Relaxed structures: Mn2AuC

The amount of Li in Mn2AuC was varied, by putting it in place of one Au atom in cells of 28 and 16 atoms. In each cell the atoms and the lattice relaxed.

Mn2AuC (R-3m), spin-polarized, relaxed in r2SCAN+rVV10:
{"group": "R-3m", "cell": {"a": 2.916, "c": 19.637}, "sites": [["Au", "3a", 0, 0, 0], ["C", "3b", 0, 0, 0.5], ["Mn", "6c", 0, 0, 0.2212]]}

Mn2AuC (R-3m), spin-polarized, relaxed in HSE06:
{"group": "R-3m", "cell": {"a": 2.991, "c": 20.135}, "sites": [["Au", "3a", 0, 0, 0], ["C", "3b", 0, 0, 0.5], ["Mn", "6c", 0, 0, 0.2239]]}

Li substituting for Au in Mn2AuC (R-3m), 14.3% Li, spin-polarized, relaxed in r2SCAN:
{"group": "R-3", "cell": {"a": 7.696, "c": 19.826}, "sites": [["Au", "18f", 0.0524, 0.2477, 0.6668], ["C", "3b", 0, 0, 0.5], ["C", "18f", 0.0475, 0.2384, 0.1673], ["Li", "3a", 0, 0, 0], ["Mn", "6c", 0, 0, 0.2233], ["Mn", "18f", 0.0462, 0.2373, 0.445], ["Mn", "18f", 0.0469, 0.2359, 0.8864]]}

Li substituting for Au in Mn2AuC (R-3m), 14.3% Li, spin-polarized, relaxed in PBEsol:
{"group": "R-3", "cell": {"a": 7.559, "c": 19.477}, "sites": [["Au", "18f", 0.051, 0.8053, 0.667], ["C", "3b", 0, 0, 0.5], ["C", "18f", 0.0472, 0.8095, 0.1672], ["Li", "3a", 0, 0, 0], ["Mn", "6c", 0, 0, 0.2203], ["Mn", "18f", 0.0463, 0.8089, 0.4466], ["Mn", "18f", 0.0466, 0.8093, 0.8853]]}

Li substituting for Au in Mn2AuC (R-3m), 14.3% Li, spin-polarized, relaxed in r2SCAN+rVV10:
{"group": "R-3", "cell": {"a": 7.667, "c": 19.744}, "sites": [["Au", "18f", 0.0522, 0.2473, 0.6667], ["C", "3b", 0, 0, 0.5], ["C", "18f", 0.0475, 0.2383, 0.1673], ["Li", "3a", 0, 0, 0], ["Mn", "6c", 0, 0, 0.2235], ["Mn", "18f", 0.0462, 0.2373, 0.4448], ["Mn", "18f", 0.047, 0.2359, 0.8868]]}

Li substituting for Au in Mn2AuC (R-3m), 14.3% Li, spin-polarized, relaxed in HSE06:
{"group": "R-3", "cell": {"a": 7.849, "c": 20.262}, "sites": [["Au", "18f", 0.0526, 0.8055, 0.6665], ["C", "3b", 0, 0, 0.5], ["C", "18f", 0.0474, 0.8082, 0.1674], ["Li", "3a", 0, 0, 0], ["Mn", "6c", 0, 0, 0.2261], ["Mn", "18f", 0.0468, 0.8125, 0.8887], ["Mn", "18f", 0.0474, 0.8094, 0.4424]]}

Li substituting for Au in Mn2AuC (R-3m), 25% Li, spin-polarized, relaxed in r2SCAN:
{"group": "R-3m", "cell": {"a": 5.793, "c": 19.918}, "sites": [["Au", "9e", 0, 0.5, 0], ["C", "3b", 0, 0, 0.5], ["C", "9d", 0, 0.5, 0.5], ["Li", "3a", 0, 0, 0], ["Mn", "6c", 0, 0, 0.2231], ["Mn", "18h", 0.0025, 0.5013, 0.7797]]}

Li substituting for Au in Mn2AuC (R-3m), 25% Li, spin-polarized, relaxed in PBEsol:
{"group": "R-3m", "cell": {"a": 5.68, "c": 19.585}, "sites": [["Au", "9e", 0, 0.5, 0], ["C", "3b", 0, 0, 0.5], ["C", "9d", 0, 0.5, 0.5], ["Li", "3a", 0, 0, 0], ["Mn", "6c", 0, 0, 0.2216], ["Mn", "18h", 0.0012, 0.5006, 0.7811]]}

Li substituting for Au in Mn2AuC (R-3m), 25% Li, spin-polarized, relaxed in r2SCAN+rVV10:
{"group": "R-3m", "cell": {"a": 5.773, "c": 19.827}, "sites": [["Au", "9e", 0, 0.5, 0], ["C", "3b", 0, 0, 0.5], ["C", "9d", 0, 0.5, 0.5], ["Li", "3a", 0, 0, 0], ["Mn", "6c", 0, 0, 0.2233], ["Mn", "18h", 0.0026, 0.5013, 0.7793]]}

Li substituting for Au in Mn2AuC (R-3m), 25% Li, spin-polarized, relaxed in HSE06:
{"group": "R-3m", "cell": {"a": 5.904, "c": 20.345}, "sites": [["Au", "9e", 0, 0.5, 0], ["C", "3b", 0, 0, 0.5], ["C", "9d", 0, 0.5, 0.5], ["Li", "3a", 0, 0, 0], ["Mn", "6c", 0, 0, 0.2249], ["Mn", "18h", 0.0028, 0.5014, 0.7773]]}
